Relaxed structures: WGe2SiO8

Biaxial strain was applied to WGe2SiO8 in the (001) plane. Positive strain is tensile. Indices refer to the conventional cell of the ordered crystal (Immm). The atoms and the rest of the lattice relaxed, so that the only stress is the imposed one.

WGe2SiO8 (Immm), -2.4% biaxial strain in the (001) plane, relaxed in PBE (VASP):
{"group": "Immm", "cell": {"a": 5.824, "b": 6.127, "c": 6.419}, "sites": [["Ge", "4f", 0.2482, 0.5, 0], ["O", "4i", 0, 0, 0.3009], ["O", "4j", 0, 0.5, 0.1958], ["O", "8n", 0.2227, 0.308, 0.5], ["Si", "2b", 0, 0.5, 0.5], ["W", "2a", 0, 0, 0]]}

WGe2SiO8 (Immm), -1.2% biaxial strain in the (001) plane, relaxed in PBE (VASP):
{"group": "Immm", "cell": {"a": 5.895, "b": 6.202, "c": 6.392}, "sites": [["Ge", "4f", 0.2481, 0.5, 0], ["O", "4i", 0, 0, 0.3018], ["O", "4j", 0, 0.5, 0.1965], ["O", "8n", 0.2243, 0.3092, 0.5], ["Si", "2b", 0, 0.5, 0.5], ["W", "2a", 0, 0, 0]]}

WGe2SiO8 (Immm), +1.2% biaxial strain in the (001) plane, relaxed in PBE (VASP):
{"group": "Immm", "cell": {"a": 6.039, "b": 6.343, "c": 6.353}, "sites": [["Ge", "4f", 0.2478, 0, 0.5], ["O", "4g", 0, 0.3035, 0], ["O", "4h", 0, 0.1981, 0.5], ["O", "8m", 0.2276, 0.5, 0.3118], ["Si", "2b", 0, 0.5, 0.5], ["W", "2a", 0, 0, 0]]}

WGe2SiO8 (Immm), +2.4% biaxial strain in the (001) plane, relaxed in PBE (VASP):
{"group": "Immm", "cell": {"a": 6.11, "b": 6.321, "c": 6.428}, "sites": [["Ge", "4f", 0.2476, 0, 0.5], ["O", "4g", 0, 0.3042, 0], ["O", "4h", 0, 0.1992, 0.5], ["O", "8m", 0.2295, 0.5, 0.3132], ["Si", "2b", 0, 0.5, 0.5], ["W", "2a", 0, 0, 0]]}

WGe2SiO8 (Immm), +2.4% biaxial strain in the (001) plane, other dimensions held, relaxed in PBE (VASP):
{"group": "Immm", "cell": {"a": 6.11, "b": 6.367, "c": 6.428}, "sites": [["Ge", "4f", 0.2476, 0, 0.5], ["O", "4g", 0, 0.3032, 0], ["O", "4h", 0, 0.1986, 0.5], ["O", "8m", 0.2292, 0.5, 0.3135], ["Si", "2b", 0, 0.5, 0.5], ["W", "2a", 0, 0, 0]]}
